Relaxed structures: CoAuIn4

Films of CoAuIn4 with (11-20) faces were cut to different thicknesses. Each has the bulk's composition, and bare surfaces. Indices refer to the conventional cell of the ordered crystal (R-3m). On the cubic axes of the simpler crystal in which Co and Au aren't told apart, (11-20) is of the type {110}. The in-plane lattice was held at the bulk's, and all atoms relaxed.

The (11-20) surface of CoAuIn4 (R-3m), 4.5 Å film, relaxed in PBE (VASP):
12
Lattice="7.9483 -0.0001 0 -2.5878 7.4169 0 0 0 15.2676" pbc="T T F"
Au 3.974 0 6.414
In 6.675 1.148 6.406
In 4.14 3.009 6.448
In 1.22 4.408 6.448
In -1.314 6.269 6.406
Co -1.294 3.708 6.939
Co 0 0 8.329
In 2.514 0.699 8.82
In 2.846 6.717 8.82
In -0.02 2.56 8.862
Au 2.68 3.708 8.854
In 5.381 4.857 8.862

The (11-20) surface of CoAuIn4 (R-3m), 6.8 Å film, relaxed in PBE (VASP):
18
Lattice="7.9483 -0.0001 0 -2.5878 7.4169 0 0 0 17.5352" pbc="T T F"
In 4.141 2.968 6.268
In 1.219 4.449 6.268
Au 3.974 0 6.536
In 6.771 1.071 6.532
In -1.41 6.346 6.532
Co -1.294 3.708 6.619
Co 0 0 8.768
In 2.463 0.903 8.768
In -0.097 2.797 8.768
Au 2.68 3.708 8.768
In 5.458 4.62 8.768
In 2.898 6.514 8.768
Co -1.294 3.708 10.916
Au 3.974 0 10.999
In 6.771 1.071 11.003
In -1.41 6.346 11.003
In 4.141 2.968 11.268
In 1.219 4.449 11.268

The (11-20) surface of CoAuIn4 (R-3m), 9.1 Å film, relaxed in PBE (VASP):
24
Lattice="7.9483 -0.0001 0 -2.5878 7.4169 0 0 0 19.8029" pbc="T T F"
In 4.143 3.028 6.347
In 1.218 4.389 6.347
Au 3.974 0 6.444
In 6.775 1.118 6.53
In -1.414 6.299 6.53
Co -1.294 3.708 6.692
In 2.467 0.914 8.645
In 2.893 6.503 8.645
Co 0 0 8.671
In -0.114 2.781 8.863
Au 2.68 3.708 8.871
In 5.475 4.636 8.863
Au 3.974 0 10.932
In 6.769 0.928 10.94
In -1.408 6.489 10.94
Co -1.294 3.708 11.132
In 4.187 2.795 11.158
In 1.173 4.622 11.158
Co 0 0 13.111
In -0.12 2.591 13.273
In 5.481 4.826 13.273
Au 2.68 3.708 13.359
In 2.512 0.68 13.456
In 2.849 6.737 13.456
